Relaxed structures: K2WCl6

One point defect at a time was put into K2WCl6: K vacancy; Cl interstitial; H interstitial. The perfect cell has 36 atoms. Its lattice was held, and the atoms relaxed.

A neutral K vacancy in K2WCl6 (Fm-3m), 36-atom cell, relaxed in PBEsol (Quantum ESPRESSO):
{"group": "P-43m", "cell": {"a": 9.677}, "sites": [["Cl", "12i", 0.0075, 0.2497, 0.7503], ["Cl", "12i", 0.2482, 0.2482, 0.5072], ["K", "1a", 0, 0, 0], ["K", "3c", 0, 0.5, 0.5], ["K", "3d", 0, 0, 0.5], ["W", "4e", 0.252, 0.252, 0.748]]}

A neutral Cl interstitial in K2WCl6 (Fm-3m), 36-atom cell, relaxed in PBEsol (Quantum ESPRESSO):
{"group": "Pm-3m", "cell": {"a": 9.677}, "sites": [["Cl", "1b", 0.5, 0.5, 0.5], ["Cl", "6e", 0, 0, 0.2436], ["Cl", "6f", 0.2326, 0.5, 0.5], ["Cl", "12h", 0, 0.2552, 0.5], ["K", "8g", 0.2471, 0.2471, 0.2471], ["W", "1a", 0, 0, 0], ["W", "3c", 0, 0.5, 0.5]]}

A neutral H interstitial in K2WCl6 (Fm-3m), 36-atom cell, relaxed in PBEsol (Quantum ESPRESSO):
{"group": "Pm-3m", "cell": {"a": 9.677}, "sites": [["Cl", "6e", 0, 0, 0.2435], ["Cl", "6f", 0.2446, 0.5, 0.5], ["Cl", "12h", 0, 0.2566, 0.5], ["H", "1b", 0.5, 0.5, 0.5], ["K", "8g", 0.2504, 0.2504, 0.2504], ["W", "1a", 0, 0, 0], ["W", "3c", 0, 0.5, 0.5]]}
